Relaxed structures: Ba2MgCu3Sb4

In Ba2MgCu3Sb4, one Cu atom in 9 (4-fold site) was replaced by Li, Pt or Au. All runs used one cell of 30 atoms, in which the atoms and the lattice relaxed.

Ba2MgCu3Sb4 (C222), relaxed in r2SCAN (VASP):
{"group": "C222", "cell": {"a": 6.678, "b": 6.704, "c": 11.154}, "sites": [["Ba", "4k", 0.25, 0.25, 0.2561], ["Cu", "2b", 0, 0.5, 0], ["Cu", "4k", 0.25, 0.25, 0.6201], ["Mg", "2a", 0, 0, 0], ["Sb", "2c", 0, 0.5, 0.5], ["Sb", "2d", 0, 0, 0.5], ["Sb", "4k", 0.25, 0.25, 0.86]]}

Ba2MgCu3Sb4 (C222), relaxed in PBEsol (VASP):
{"group": "C222", "cell": {"a": 6.599, "b": 6.625, "c": 11.014}, "sites": [["Ba", "4k", 0.25, 0.25, 0.2556], ["Cu", "2b", 0, 0.5, 0], ["Cu", "4k", 0.25, 0.25, 0.6208], ["Mg", "2a", 0, 0, 0], ["Sb", "2c", 0, 0.5, 0.5], ["Sb", "2d", 0, 0, 0.5], ["Sb", "4k", 0.25, 0.25, 0.8588]]}

Li substituting for Cu (4-fold site) in Ba2MgCu3Sb4 (C222), 1 in 9, relaxed in r2SCAN (VASP):
{"group": "C222", "cell": {"a": 6.699, "b": 20.198, "c": 11.189}, "sites": [["Ba", "4k", 0.25, 0.25, 0.7431], ["Ba", "8l", 0.2494, 0.0842, 0.2586], ["Cu", "4g", 0, 0.1684, 0], ["Cu", "4k", 0.25, 0.25, 0.3804], ["Cu", "8l", 0.2488, 0.0839, 0.6183], ["Li", "2b", 0, 0.5, 0], ["Mg", "2a", 0, 0, 0], ["Mg", "4g", 0, 0.3324, 0], ["Sb", "2c", 0, 0.5, 0.5], ["Sb", "2d", 0, 0, 0.5], ["Sb", "4h", 0, 0.1672, 0.5], ["Sb", "4h", 0, 0.3332, 0.5], ["Sb", "4k", 0.25, 0.25, 0.1406], ["Sb", "8l", 0.2441, 0.0855, 0.858]]}

Li substituting for Cu (4-fold site) in Ba2MgCu3Sb4 (C222), 1 in 9, relaxed in PBEsol (VASP):
{"group": "C222", "cell": {"a": 6.624, "b": 19.962, "c": 11.058}, "sites": [["Ba", "4k", 0.25, 0.25, 0.7431], ["Ba", "8l", 0.2498, 0.0842, 0.2584], ["Cu", "4g", 0, 0.1688, 0], ["Cu", "4k", 0.25, 0.25, 0.3794], ["Cu", "8l", 0.2488, 0.0837, 0.6193], ["Li", "2b", 0, 0.5, 0], ["Mg", "2a", 0, 0, 0], ["Mg", "4g", 0, 0.3325, 0], ["Sb", "2c", 0, 0.5, 0.5], ["Sb", "2d", 0, 0, 0.5], ["Sb", "4h", 0, 0.1671, 0.5], ["Sb", "4h", 0, 0.3332, 0.5], ["Sb", "4k", 0.25, 0.25, 0.1419], ["Sb", "8l", 0.2432, 0.0858, 0.8568]]}

Pt substituting for Cu (4-fold site) in Ba2MgCu3Sb4 (C222), 1 in 9, relaxed in r2SCAN (VASP):
30
Lattice="4.7824 4.6668 -0.0004 -4.7939 9.3448 0.0006 -0.002 0.0003 11.1945" pbc="T T T"
Mg 4.677 4.577 0.022
Cu 2.375 6.994 0.003
Mg -0.091 9.463 0.026
Pt -1.769 11.686 0.205
Sb 2.283 4.686 1.58
Sb -2.497 9.336 1.57
Sb 2.312 9.347 1.564
Ba -0.023 2.332 2.815
Ba -0.06 7.017 2.848
Ba -0.051 11.688 2.902
Cu 2.332 4.678 4.238
Cu 2.356 9.342 4.248
Cu -2.433 9.35 4.242
Sb 2.331 2.346 5.612
Sb -0.046 4.667 5.599
Sb 4.738 4.694 5.59
Sb -2.418 7.027 5.624
Sb 2.332 6.993 5.605
Sb -0.04 9.337 5.594
Cu -0.041 11.7 6.901
Cu -0.088 2.327 6.973
Cu -0.042 7.011 6.975
Ba 2.371 9.317 8.334
Ba 2.344 4.617 8.403
Ba -2.395 9.44 8.401
Sb 0.166 11.695 9.52
Sb -0.123 2.303 9.634
Sb -0.015 7.044 9.654
Mg -0.089 4.663 11.193
Cu -2.312 7.015 11.188

Pt substituting for Cu (4-fold site) in Ba2MgCu3Sb4 (C222), 1 in 9, relaxed in PBEsol (VASP):
30
Lattice="4.6759 4.6385 -0.0167 -4.69 9.2912 0.0203 -0.0427 0.0029 11.0488" pbc="T T T"
Mg 4.534 4.525 0.004
Mg -0.076 4.639 0.01
Cu 2.38 6.961 0.015
Mg -0.155 9.414 0.022
Pt -1.996 11.634 0.067
Sb 2.234 9.296 1.537
Sb 2.228 4.674 1.586
Sb -2.478 9.276 1.577
Ba -0.038 2.325 2.783
Ba -0.072 6.982 2.807
Ba -0.096 11.615 2.847
Cu 2.28 4.654 4.191
Cu -2.398 9.294 4.194
Cu 2.295 9.288 4.168
Sb 2.275 2.33 5.528
Sb -0.053 4.648 5.542
Sb 4.629 4.663 5.513
Sb -2.38 6.973 5.547
Sb 2.284 6.968 5.533
Sb -0.046 9.279 5.525
Cu -0.052 11.617 6.821
Cu -0.059 2.324 6.919
Cu -0.052 6.974 6.905
Ba -2.368 4.629 8.262
Ba 2.295 4.62 8.267
Ba -2.372 9.346 8.269
Sb 0.09 11.619 9.399
Sb -0.012 7.006 9.536
Sb -0.006 2.286 9.551
Cu -2.337 6.982 11.053

Au substituting for Cu (4-fold site) in Ba2MgCu3Sb4 (C222), 1 in 9, relaxed in r2SCAN (VASP):
{"group": "C222", "cell": {"a": 6.684, "b": 20.149, "c": 11.192}, "sites": [["Au", "2b", 0, 0.5, 0], ["Ba", "4k", 0.25, 0.25, 0.7431], ["Ba", "8l", 0.2461, 0.4173, 0.2566], ["Cu", "4g", 0, 0.1687, 0], ["Cu", "4k", 0.25, 0.25, 0.3796], ["Cu", "8l", 0.2491, 0.0836, 0.6182], ["Mg", "2a", 0, 0, 0], ["Mg", "4g", 0, 0.3341, 0], ["Sb", "2c", 0, 0.5, 0.5], ["Sb", "2d", 0, 0, 0.5], ["Sb", "4h", 0, 0.1669, 0.5], ["Sb", "4h", 0, 0.333, 0.5], ["Sb", "4k", 0.25, 0.25, 0.14], ["Sb", "8l", 0.2403, 0.0861, 0.8566]]}

Au substituting for Cu (4-fold site) in Ba2MgCu3Sb4 (C222), 1 in 9, relaxed in PBEsol (VASP):
{"group": "C222", "cell": {"a": 6.612, "b": 19.885, "c": 11.062}, "sites": [["Au", "2b", 0, 0.5, 0], ["Ba", "4k", 0.25, 0.25, 0.7435], ["Ba", "8l", 0.2461, 0.4172, 0.2562], ["Cu", "4g", 0, 0.1691, 0], ["Cu", "4k", 0.25, 0.25, 0.3787], ["Cu", "8l", 0.2493, 0.0834, 0.6194], ["Mg", "2a", 0, 0, 0], ["Mg", "4g", 0, 0.3343, 0], ["Sb", "2c", 0, 0.5, 0.5], ["Sb", "2d", 0, 0, 0.5], ["Sb", "4h", 0, 0.1669, 0.5], ["Sb", "4h", 0, 0.3331, 0.5], ["Sb", "4k", 0.25, 0.25, 0.1412], ["Sb", "8l", 0.2398, 0.0862, 0.8556]]}
